Relaxed structures: Sr4Te3

A uniaxial stress strained Sr4Te3 along [1-100]. Positive strain is tensile. The atoms and the rest of the lattice relaxed, so that the only stress is the imposed one.

Sr4Te3 (R-3m), relaxed in PBEsol (our DFT code):
{"group": "R-3m", "cell": {"a": 4.598, "c": 45.328}, "sites": [["Sr", "6c", 0, 0, 0.1281], ["Sr", "6c", 0, 0, 0.3756], ["Te", "3a", 0, 0, 0], ["Te", "6c", 0, 0, 0.2479]]}

Sr4Te3 (R-3m), relaxed in GAM (VASP):
{"group": "R-3m", "cell": {"a": 4.749, "c": 46.606}, "sites": [["Sr", "6c", 0, 0, 0.1288], ["Sr", "6c", 0, 0, 0.3761], ["Te", "3a", 0, 0, 0], ["Te", "6c", 0, 0, 0.2475]]}

Sr4Te3 (R-3m), relaxed in r2SCAN+D3(BJ)-ATM (our DFT code):
{"group": "R-3m", "cell": {"a": 4.646, "c": 45.812}, "sites": [["Sr", "6c", 0, 0, 0.1281], ["Sr", "6c", 0, 0, 0.3757], ["Te", "3a", 0, 0, 0], ["Te", "6c", 0, 0, 0.248]]}

Sr4Te3 (R-3m), relaxed in HSE06 (our DFT code):
{"group": "R-3m", "cell": {"a": 4.668, "c": 45.887}, "sites": [["Sr", "6c", 0, 0, 0.1283], ["Sr", "6c", 0, 0, 0.3758], ["Te", "3a", 0, 0, 0], ["Te", "6c", 0, 0, 0.248]]}

Sr4Te3 (R-3m), relaxed in HSE12 (our DFT code):
{"group": "R-3m", "cell": {"a": 4.666, "c": 45.881}, "sites": [["Sr", "6c", 0, 0, 0.1283], ["Sr", "6c", 0, 0, 0.3758], ["Te", "3a", 0, 0, 0], ["Te", "6c", 0, 0, 0.248]]}

Sr4Te3 (R-3m), relaxed in LDA (SIESTA):
{"group": "R-3m", "cell": {"a": 4.527, "c": 44.709}, "sites": [["Sr", "6c", 0, 0, 0.1301], ["Sr", "6c", 0, 0, 0.3762], ["Te", "3a", 0, 0, 0], ["Te", "6c", 0, 0, 0.2471]]}

Sr4Te3 (R-3m), -0.8% uniaxial strain along [1-100], relaxed in r2SCAN (our DFT code):
{"group": "C2/m", "cell": {"a": 8.028, "b": 4.685, "c": 15.602, "beta": 99.8}, "sites": [["Sr", "4i", 0.1236, 0.5, 0.873], ["Sr", "4i", 0.1302, 0, 0.3839], ["Te", "2a", 0, 0, 0], ["Te", "4i", 0.2468, 0, 0.7442]]}

Sr4Te3 (R-3m), -0.8% uniaxial strain along [1-100], relaxed in PBEsol (our DFT code):
{"group": "C2/m", "cell": {"a": 7.901, "b": 4.61, "c": 15.362, "beta": 99.78}, "sites": [["Sr", "4i", 0.1237, 0.5, 0.8731], ["Sr", "4i", 0.1303, 0, 0.3845], ["Te", "2a", 0, 0, 0], ["Te", "4i", 0.2465, 0, 0.7434]]}

Sr4Te3 (R-3m), -0.8% uniaxial strain along [1-100], relaxed in GAM (VASP):
{"group": "C2/m", "cell": {"a": 8.16, "b": 4.76, "c": 15.796, "beta": 99.85}, "sites": [["Sr", "4i", 0.1233, 0.5, 0.8717], ["Sr", "4i", 0.1307, 0, 0.3867], ["Te", "2a", 0, 0, 0], ["Te", "4i", 0.2465, 0, 0.7425]]}

Sr4Te3 (R-3m), -0.8% uniaxial strain along [1-100], relaxed in r2SCAN+D3(BJ)-ATM (our DFT code):
{"group": "C2/m", "cell": {"a": 7.983, "b": 4.657, "c": 15.525, "beta": 99.78}, "sites": [["Sr", "4i", 0.1236, 0.5, 0.873], ["Sr", "4i", 0.1304, 0, 0.3845], ["Te", "2a", 0, 0, 0], ["Te", "4i", 0.2467, 0, 0.7439]]}

Sr4Te3 (R-3m), -0.8% uniaxial strain along [1-100], relaxed in HSE06 (our DFT code):
{"group": "C2/m", "cell": {"a": 8.018, "b": 4.68, "c": 15.552, "beta": 99.84}, "sites": [["Sr", "4i", 0.1234, 0.5, 0.8725], ["Sr", "4i", 0.1308, 0, 0.385], ["Te", "2a", 0, 0, 0], ["Te", "4i", 0.2464, 0, 0.7437]]}

Sr4Te3 (R-3m), -0.8% uniaxial strain along [1-100], relaxed in HSE12 (our DFT code):
{"group": "C2/m", "cell": {"a": 8.013, "b": 4.678, "c": 15.55, "beta": 99.84}, "sites": [["Sr", "4i", 0.1234, 0.5, 0.8725], ["Sr", "4i", 0.1308, 0, 0.385], ["Te", "2a", 0, 0, 0], ["Te", "4i", 0.2464, 0, 0.7439]]}

Sr4Te3 (R-3m), -0.8% uniaxial strain along [1-100], relaxed in LDA (SIESTA):
{"group": "C2/m", "cell": {"a": 7.776, "b": 4.546, "c": 15.158, "beta": 99.99}, "sites": [["Sr", "4i", 0.1218, 0.5, 0.8714], ["Sr", "4i", 0.1367, 0, 0.3904], ["Te", "2a", 0, 0, 0], ["Te", "4i", 0.243, 0, 0.7412]]}

Sr4Te3 (R-3m), -1.6% uniaxial strain along [1-100], relaxed in r2SCAN (our DFT code):
{"group": "C2/m", "cell": {"a": 7.964, "b": 4.697, "c": 15.623, "beta": 99.64}, "sites": [["Sr", "4i", 0.1229, 0.5, 0.8729], ["Sr", "4i", 0.1327, 0, 0.3841], ["Te", "2a", 0, 0, 0], ["Te", "4i", 0.2453, 0, 0.744]]}

Sr4Te3 (R-3m), -1.6% uniaxial strain along [1-100], relaxed in PBEsol (our DFT code):
{"group": "C2/m", "cell": {"a": 7.837, "b": 4.622, "c": 15.383, "beta": 99.59}, "sites": [["Sr", "4i", 0.1229, 0.5, 0.873], ["Sr", "4i", 0.1327, 0, 0.3847], ["Te", "2a", 0, 0, 0], ["Te", "4i", 0.2451, 0, 0.7433]]}

Sr4Te3 (R-3m), -1.6% uniaxial strain along [1-100], relaxed in GAM (VASP):
{"group": "C2/m", "cell": {"a": 8.094, "b": 4.772, "c": 15.817, "beta": 99.71}, "sites": [["Sr", "4i", 0.1228, 0.5, 0.8717], ["Sr", "4i", 0.133, 0, 0.3868], ["Te", "2a", 0, 0, 0], ["Te", "4i", 0.2453, 0, 0.7424]]}

Sr4Te3 (R-3m), -1.6% uniaxial strain along [1-100], relaxed in r2SCAN+D3(BJ)-ATM (our DFT code):
{"group": "C2/m", "cell": {"a": 7.918, "b": 4.669, "c": 15.545, "beta": 99.62}, "sites": [["Sr", "4i", 0.1228, 0.5, 0.8729], ["Sr", "4i", 0.133, 0, 0.3847], ["Te", "2a", 0, 0, 0], ["Te", "4i", 0.2451, 0, 0.7438]]}

Sr4Te3 (R-3m), -1.6% uniaxial strain along [1-100], relaxed in HSE06 (our DFT code):
{"group": "C2/m", "cell": {"a": 7.953, "b": 4.692, "c": 15.571, "beta": 99.69}, "sites": [["Sr", "4i", 0.1226, 0.5, 0.8724], ["Sr", "4i", 0.1334, 0, 0.3852], ["Te", "2a", 0, 0, 0], ["Te", "4i", 0.2448, 0, 0.7436]]}

Sr4Te3 (R-3m), -1.6% uniaxial strain along [1-100], relaxed in HSE12 (our DFT code):
{"group": "C2/m", "cell": {"a": 7.948, "b": 4.69, "c": 15.569, "beta": 99.69}, "sites": [["Sr", "4i", 0.1225, 0.5, 0.8724], ["Sr", "4i", 0.1335, 0, 0.3852], ["Te", "2a", 0, 0, 0], ["Te", "4i", 0.2448, 0, 0.7437]]}

Sr4Te3 (R-3m), -1.6% uniaxial strain along [1-100], relaxed in LDA (SIESTA) (doubtful: this method may have relaxed the cell to another structure than the given one):
{"group": "C2/m", "cell": {"a": 7.719, "b": 4.596, "c": 15.439, "beta": 104.03}, "sites": [["Sr", "4i", 0.1011, 0.5, 0.872], ["Sr", "4i", 0.1998, 0, 0.3886], ["Te", "2a", 0, 0, 0], ["Te", "4i", 0.2017, 0, 0.7425]]}

Sr4Te3 (R-3m), -2.4% uniaxial strain along [1-100], relaxed in r2SCAN (our DFT code):
{"group": "C2/m", "cell": {"a": 7.899, "b": 4.709, "c": 15.644, "beta": 99.48}, "sites": [["Sr", "4i", 0.122, 0.5, 0.8728], ["Sr", "4i", 0.1354, 0, 0.3843], ["Te", "2a", 0, 0, 0], ["Te", "4i", 0.2437, 0, 0.7439]]}

Sr4Te3 (R-3m), -2.4% uniaxial strain along [1-100], relaxed in PBEsol (our DFT code):
{"group": "C2/m", "cell": {"a": 7.773, "b": 4.634, "c": 15.404, "beta": 99.4}, "sites": [["Sr", "4i", 0.1219, 0.5, 0.8729], ["Sr", "4i", 0.1356, 0, 0.3848], ["Te", "2a", 0, 0, 0], ["Te", "4i", 0.2433, 0, 0.7432]]}

Sr4Te3 (R-3m), -2.4% uniaxial strain along [1-100], relaxed in GAM (VASP):
{"group": "C2/m", "cell": {"a": 8.028, "b": 4.786, "c": 15.834, "beta": 99.6}, "sites": [["Sr", "4i", 0.1218, 0.5, 0.8716], ["Sr", "4i", 0.1363, 0, 0.387], ["Te", "2a", 0, 0, 0], ["Te", "4i", 0.2434, 0, 0.7422]]}

Sr4Te3 (R-3m), -2.4% uniaxial strain along [1-100], relaxed in r2SCAN+D3(BJ)-ATM (our DFT code):
{"group": "C2/m", "cell": {"a": 7.854, "b": 4.681, "c": 15.565, "beta": 99.46}, "sites": [["Sr", "4i", 0.1219, 0.5, 0.8728], ["Sr", "4i", 0.1358, 0, 0.3849], ["Te", "2a", 0, 0, 0], ["Te", "4i", 0.2434, 0, 0.7436]]}

Sr4Te3 (R-3m), -2.4% uniaxial strain along [1-100], relaxed in HSE06 (our DFT code):
{"group": "C2/m", "cell": {"a": 7.889, "b": 4.705, "c": 15.59, "beta": 99.55}, "sites": [["Sr", "4i", 0.1216, 0.5, 0.8723], ["Sr", "4i", 0.1363, 0, 0.3855], ["Te", "2a", 0, 0, 0], ["Te", "4i", 0.243, 0, 0.7434]]}

Sr4Te3 (R-3m), -2.4% uniaxial strain along [1-100], relaxed in HSE12 (our DFT code):
{"group": "C2/m", "cell": {"a": 7.884, "b": 4.703, "c": 15.588, "beta": 99.56}, "sites": [["Sr", "4i", 0.1216, 0.5, 0.8723], ["Sr", "4i", 0.1364, 0, 0.3855], ["Te", "2a", 0, 0, 0], ["Te", "4i", 0.243, 0, 0.7435]]}

Sr4Te3 (R-3m), -2.4% uniaxial strain along [1-100], relaxed in LDA (SIESTA) (doubtful: this method may have relaxed the cell to another structure than the given one):
{"group": "C2/m", "cell": {"a": 7.655, "b": 4.61, "c": 15.431, "beta": 103.58}, "sites": [["Sr", "4i", 0.1011, 0.5, 0.8719], ["Sr", "4i", 0.2001, 0, 0.3889], ["Te", "2a", 0, 0, 0], ["Te", "4i", 0.2017, 0, 0.7422]]}

Sr4Te3 (R-3m), -2.4% uniaxial strain along [1-100], other dimensions held, relaxed in r2SCAN (our DFT code) (doubtful):
{"group": "C2/m", "cell": {"a": 7.899, "b": 4.673, "c": 15.577, "beta": 99.73}, "sites": [["Sr", "4i", 0.122, 0.5, 0.8726], ["Sr", "4i", 0.1351, 0, 0.385], ["Te", "2a", 0, 0, 0], ["Te", "4i", 0.2437, 0, 0.7434]]}

Sr4Te3 (R-3m), -2.4% uniaxial strain along [1-100], other dimensions held, relaxed in PBEsol (our DFT code):
{"group": "C2/m", "cell": {"a": 7.773, "b": 4.598, "c": 15.33, "beta": 99.73}, "sites": [["Sr", "4i", 0.1218, 0.5, 0.8727], ["Sr", "4i", 0.1357, 0, 0.3856], ["Te", "2a", 0, 0, 0], ["Te", "4i", 0.2431, 0, 0.7426]]}

Sr4Te3 (R-3m), -2.4% uniaxial strain along [1-100], other dimensions held, relaxed in GAM (VASP):
{"group": "C2/m", "cell": {"a": 8.028, "b": 4.749, "c": 15.762, "beta": 99.78}, "sites": [["Sr", "4i", 0.122, 0.5, 0.8714], ["Sr", "4i", 0.1354, 0, 0.3876], ["Te", "2a", 0, 0, 0], ["Te", "4i", 0.2437, 0, 0.7418]]}

Sr4Te3 (R-3m), -2.4% uniaxial strain along [1-100], other dimensions held, relaxed in r2SCAN+D3(BJ)-ATM (our DFT code):
{"group": "C2/m", "cell": {"a": 7.854, "b": 4.646, "c": 15.493, "beta": 99.73}, "sites": [["Sr", "4i", 0.1219, 0.5, 0.8725], ["Sr", "4i", 0.1356, 0, 0.3856], ["Te", "2a", 0, 0, 0], ["Te", "4i", 0.2434, 0, 0.7431]]}

Sr4Te3 (R-3m), -2.4% uniaxial strain along [1-100], other dimensions held, relaxed in HSE06 (our DFT code):
{"group": "C2/m", "cell": {"a": 7.889, "b": 4.666, "c": 15.539, "beta": 99.74}, "sites": [["Sr", "4i", 0.1219, 0.5, 0.8721], ["Sr", "4i", 0.1353, 0, 0.3861], ["Te", "2a", 0, 0, 0], ["Te", "4i", 0.2435, 0, 0.743]]}

Sr4Te3 (R-3m), -2.4% uniaxial strain along [1-100], other dimensions held, relaxed in HSE12 (our DFT code):
{"group": "C2/m", "cell": {"a": 7.884, "b": 4.664, "c": 15.54, "beta": 99.74}, "sites": [["Sr", "4i", 0.1219, 0.5, 0.8721], ["Sr", "4i", 0.1353, 0, 0.386], ["Te", "2a", 0, 0, 0], ["Te", "4i", 0.2436, 0, 0.7431]]}

Sr4Te3 (R-3m), -2.4% uniaxial strain along [1-100], other dimensions held, relaxed in LDA (SIESTA):
{"group": "C2/m", "cell": {"a": 7.651, "b": 4.526, "c": 15.122, "beta": 99.71}, "sites": [["Sr", "4i", 0.1202, 0.5, 0.8711], ["Sr", "4i", 0.1418, 0, 0.3912], ["Te", "2a", 0, 0, 0], ["Te", "4i", 0.2399, 0, 0.7405]]}
